Relaxed structures: CdNiF4

The outermost plane of F on both faces of a (010) film of CdNiF4 was replaced by H, Cl or Br. The film has 18 atoms in its cell. They relaxed, at the in-plane lattice that an earlier step gave it.

A (010) film of CdNiF4, about 10 Å thick ({110} on the underlying tetragonal axes), spin-polarized, relaxed in PBEsol:
18
Lattice="3.2377 0 0 0 6.9323 0 0 0 22.4442" pbc="T T F"
F 0 0 6.523
Ni 1.619 0 7.642
F 1.619 2.038 7.584
F 1.619 4.894 7.584
Cd 0 3.466 7.8
F 0 0 8.986
F 0 3.466 9.99
Cd 0 0 11.222
F 1.619 1.511 11.222
Ni 1.619 3.466 11.222
F 1.619 5.421 11.222
F 0 3.466 12.454
F 0 0 13.458
Cd 0 3.466 14.645
Ni 1.619 0 14.803
F 1.619 2.038 14.861
F 1.619 4.894 14.861
F 0 0 15.921

A (010) film of CdNiF4, about 10 Å thick ({110} on the underlying tetragonal axes), spin-polarized, relaxed in r2SCAN:
18
Lattice="3.2377 0 0 0 6.9323 0 0 0 22.4442" pbc="T T F"
F 0 0 6.501
Ni 1.619 0 7.626
F 1.619 2.037 7.593
F 1.619 4.895 7.593
Cd 0 3.466 7.787
F 0 0 8.988
F 0 3.466 9.976
Cd 0 0 11.222
F 1.619 1.511 11.222
Ni 1.619 3.466 11.222
F 1.619 5.421 11.222
F 0 3.466 12.468
F 0 0 13.456
Cd 0 3.466 14.657
Ni 1.619 0 14.818
F 1.619 2.037 14.851
F 1.619 4.895 14.851
F 0 0 15.944

A (010) film of CdNiF4, about 10 Å thick ({110} on the underlying tetragonal axes), with H for the outermost F, spin-polarized, relaxed in PBEsol:
18
Lattice="3.2377 0 0 0 6.9323 0 0 0 22.397" pbc="T T F"
H 0 0 6.834
F 1.619 1.983 7.437
F 1.619 4.949 7.437
Ni 1.619 0 7.577
Cd 0 3.466 7.784
F 0 0 8.977
F 0 3.466 9.953
Cd 0 0 11.199
F 1.619 1.519 11.199
Ni 1.619 3.466 11.199
F 1.619 5.413 11.199
F 0 3.466 12.444
F 0 0 13.42
Cd 0 3.466 14.613
Ni 1.619 0 14.82
F 1.619 1.983 14.96
F 1.619 4.949 14.96
H 0 0 15.563

A (010) film of CdNiF4, about 10 Å thick ({110} on the underlying tetragonal axes), with H for the outermost F, spin-polarized, relaxed in r2SCAN (doubtful):
18
Lattice="3.2377 0 0 0 6.9323 0 0 0 22.397" pbc="T T F"
H 0 0 6.632
Ni 1.619 0 7.527
F 1.619 2.045 7.505
F 1.619 4.888 7.505
Cd 0 3.466 7.778
F 0 0 8.966
F 0 3.466 9.953
Cd 0 0 11.199
F 1.619 1.518 11.199
Ni 1.619 3.466 11.199
F 1.619 5.415 11.199
F 0 3.466 12.444
F 0 0 13.431
Cd 0 3.466 14.619
Ni 1.619 0 14.87
F 1.619 2.045 14.892
F 1.619 4.888 14.892
H 0 0 15.765

A (010) film of CdNiF4, about 10 Å thick ({110} on the underlying tetragonal axes), with Cl for the outermost F, spin-polarized, relaxed in PBEsol:
18
Lattice="3.2377 0 0 0 6.9323 0 0 0 22.397" pbc="T T F"
Cl 0 0 6.022
Ni 1.619 0 7.583
F 1.619 2.037 7.645
F 1.619 4.895 7.645
Cd 0 3.466 7.791
F 0 0 8.937
F 0 3.466 9.977
Cd 0 0 11.199
F 1.619 1.505 11.199
Ni 1.619 3.466 11.199
F 1.619 5.427 11.199
F 0 3.466 12.42
F 0 0 13.46
Cd 0 3.466 14.606
Ni 1.619 0 14.814
F 1.619 2.037 14.752
F 1.619 4.895 14.752
Cl 0 0 16.375

A (010) film of CdNiF4, about 10 Å thick ({110} on the underlying tetragonal axes), with Cl for the outermost F, spin-polarized, relaxed in r2SCAN:
18
Lattice="3.2377 0 0 0 6.9323 0 0 0 22.397" pbc="T T F"
Cl 0 0 5.979
Ni 1.619 0 7.592
F 1.619 2.035 7.683
F 1.619 4.898 7.683
Cd 0 3.466 7.774
F 0 0 8.938
F 0 3.466 9.964
Cd 0 0 11.199
F 1.619 1.502 11.199
Ni 1.619 3.466 11.199
F 1.619 5.43 11.199
F 0 3.466 12.433
F 0 0 13.459
Cd 0 3.466 14.623
F 1.619 2.035 14.714
F 1.619 4.898 14.714
Ni 1.619 0 14.805
Cl 0 0 16.418

A (010) film of CdNiF4, about 10 Å thick ({110} on the underlying tetragonal axes), with Br for the outermost F, spin-polarized, relaxed in PBEsol:
18
Lattice="3.2377 0 0 0 6.9323 0 0 0 22.397" pbc="T T F"
Br 0 0 5.837
Ni 1.619 0 7.583
F 1.619 2.031 7.645
F 1.619 4.901 7.645
Cd 0 3.466 7.796
F 0 0 8.919
F 0 3.466 9.976
Cd 0 0 11.199
F 1.619 1.498 11.199
Ni 1.619 3.466 11.199
F 1.619 5.434 11.199
F 0 3.466 12.421
F 0 0 13.478
Cd 0 3.466 14.601
Ni 1.619 0 14.814
F 1.619 2.031 14.752
F 1.619 4.901 14.752
Br 0 0 16.56

A (010) film of CdNiF4, about 10 Å thick ({110} on the underlying tetragonal axes), with Br for the outermost F, spin-polarized, relaxed in r2SCAN:
18
Lattice="3.2377 0 0 0 6.9323 0 0 0 22.397" pbc="T T F"
Br 0 0 5.801
Ni 1.619 0 7.596
F 1.619 2.032 7.702
F 1.619 4.9 7.702
Cd 0 3.466 7.774
F 0 0 8.935
F 0 3.466 9.964
Cd 0 0 11.199
F 1.619 1.501 11.199
Ni 1.619 3.466 11.199
F 1.619 5.431 11.199
F 0 3.466 12.433
F 0 0 13.462
Cd 0 3.466 14.623
F 1.619 2.032 14.695
F 1.619 4.9 14.695
Ni 1.619 0 14.801
Br 0 0 16.596
